Relaxed structures: Al3GaO6

In Al3GaO6, every O atom was replaced by S or Se. Each began in the structure of Al3GaO6, and the atoms and the lattice relaxed within its symmetry.

Al3GaSe6 (R3), relaxed in PBE:
{"group": "R3", "cell": {"a": 6.489, "c": 17.55}, "sites": [["Al", "3a", 0, 0, 0.1486], ["Al", "3a", 0, 0, 0.3486], ["Al", "3a", 0, 0, 0.6537], ["Ga", "3a", 0, 0, 0.8547], ["Se", "9b", 0.0088, 0.7036, 0.2494], ["Se", "9b", 0.0271, 0.3601, 0.4153]]}
